Relaxed structures from a DFT study of In2O3 (Ia-3) with F on 2.08% of the O sites (9.5×10²⁰ cm⁻³); periodic array of neutral dopants, at the undoped r2SCAN lattice

They can include metastable forms, forms that only their symmetry keeps from distorting, and reference structures, such as a clean host or a free molecule. Many lattices were held, and may come from another functional.

A doped cell (1 F, 32 In and 47 O atoms), relaxed in r2SCAN on the undoped crystal's lattice:
80
Lattice="10.1568 0 0 0 10.1568 0 0 0 10.1568" pbc="T T T"
In 7.604 2.195 0.008
In 5.077 5.079 0.004
In 10.154 5.093 0.02
In 7.616 7.273 0.006
In 2.555 7.946 0.019
In 5.093 10.149 0.006
O 3.639 1.331 0.951
O 6.5 3.739 0.972
O 1.43 6.419 0.98
O 8.74 8.817 0.958
O 9.194 1.418 1.336
O 0.972 3.642 1.338
O 6.05 6.499 1.343
O 4.113 8.73 1.345
O 6.418 0.969 1.42
O 3.735 4.104 1.423
O 8.815 6.046 1.436
O 1.337 9.2 1.424
In 5.086 2.547 2.177
In 0.002 7.606 2.184
In 2.203 5.082 2.54
In 7.277 5.072 2.545
In 2.885 10.148 2.531
In 7.947 10.144 2.523
In 10.151 2.538 2.883
In 5.079 7.609 2.882
O 1.361 0.974 3.71
O 4.144 1.405 3.703
O 6.047 3.647 3.741
O 8.818 4.098 3.672
O 3.739 6.047 3.659
O 0.972 6.509 3.747
O 9.156 8.687 3.711
O 6.414 9.181 3.653
O 8.745 1.317 4.115
O 1.424 3.738 4.111
O 6.505 6.413 4.109
O 3.647 8.817 4.112
In 2.639 2.247 4.976
In 10.141 10.07 4.989
In 7.616 2.868 5.082
In -0.001 5.086 5.085
In 5.091 5.086 5.081
In 2.541 7.282 5.082
In 7.6 7.947 5.083
In 5.073 10.142 5.077
O 6.469 1.339 6.047
O 3.662 3.751 6.047
O 8.731 6.419 6.057
O 1.424 8.881 6.057
F 0.899 1.5 6.367
O 9.212 3.63 6.437
O 4.11 6.508 6.421
O 6.047 8.735 6.421
O 3.649 0.999 6.468
O 6.431 4.103 6.504
O 1.34 6.079 6.507
O 8.828 9.203 6.486
In 5.073 2.546 7.281
In 10.147 7.625 7.287
In 7.275 0.003 7.612
In 2.879 5.094 7.621
In 7.954 5.087 7.62
In 2.255 10.096 7.651
In 10.106 2.602 8.047
In 5.098 7.602 7.963
O 8.82 0.984 8.723
O 1.333 4.126 8.742
O 6.419 6.044 8.738
O 3.775 9.167 8.744
O 6.043 1.422 8.812
O 4.1 3.659 8.811
O 9.188 6.508 8.824
O 0.991 8.725 8.823
O 1.422 1.35 9.076
O 8.702 3.766 9.222
O 3.656 6.416 9.192
O 6.52 8.818 9.183
In 2.541 2.879 10.146
In 0.001 10.154 10.145
